Relaxed structures: Co2S

Shear strain was applied to Co2S between [001] and [100]. The strain is the decrease of the right angle between them, in hundredths of a radian. Only the atoms relaxed in the strained cells.

Co2S (Cmcm), relaxed in r2SCAN+D3(BJ) (VASP):
{"group": "Cmcm", "cell": {"a": 3.361, "b": 13.712, "c": 3.52}, "sites": [["Co", "4c", 0, 0.0583, 0.75], ["Co", "4c", 0, 0.4316, 0.75], ["S", "4c", 0, 0.3426, 0.25]]}

Co2S (Cmcm), +1.5% shear strain between [001] and [100], relaxed in r2SCAN+D3(BJ) (VASP):
{"group": "C2/c", "cell": {"a": 3.362, "b": 13.71, "c": 3.52, "beta": 90.86}, "sites": [["Co", "4e", 0, 0.0583, 0.75], ["Co", "4e", 0, 0.4316, 0.75], ["S", "4e", 0, 0.3426, 0.25]]}

Co2S (Cmcm), +1.5% shear strain between [001] and [100], relaxed in rev-vdW-DF2 (VASP):
{"group": "C2/c", "cell": {"a": 3.386, "b": 13.792, "c": 3.533, "beta": 90.86}, "sites": [["Co", "4e", 0, 0.0585, 0.75], ["Co", "4e", 0, 0.4319, 0.75], ["S", "4e", 0, 0.3418, 0.25]]}

Co2S (Cmcm), +3% shear strain between [001] and [100], relaxed in r2SCAN+D3(BJ) (VASP):
{"group": "C2/c", "cell": {"a": 3.362, "b": 13.71, "c": 3.52, "beta": 91.72}, "sites": [["Co", "4e", 0, 0.0583, 0.75], ["Co", "4e", 0, 0.4316, 0.75], ["S", "4e", 0, 0.3426, 0.25]]}

Co2S (Cmcm), +3% shear strain between [001] and [100], relaxed in rev-vdW-DF2 (VASP):
{"group": "C2/c", "cell": {"a": 3.386, "b": 13.792, "c": 3.534, "beta": 91.72}, "sites": [["Co", "4e", 0, 0.0585, 0.75], ["Co", "4e", 0, 0.4319, 0.75], ["S", "4e", 0, 0.3418, 0.25]]}

Co2S (Cmcm), +4.5% shear strain between [001] and [100], relaxed in r2SCAN+D3(BJ) (VASP):
{"group": "C2/c", "cell": {"a": 3.362, "b": 13.71, "c": 3.52, "beta": 92.58}, "sites": [["Co", "4e", 0, 0.0583, 0.75], ["Co", "4e", 0, 0.4315, 0.75], ["S", "4e", 0, 0.3426, 0.25]]}

Co2S (Cmcm), +4.5% shear strain between [001] and [100], relaxed in rev-vdW-DF2 (VASP):
{"group": "C2/c", "cell": {"a": 3.387, "b": 13.792, "c": 3.534, "beta": 92.58}, "sites": [["Co", "4e", 0, 0.0585, 0.75], ["Co", "4e", 0, 0.4319, 0.75], ["S", "4e", 0, 0.3417, 0.25]]}
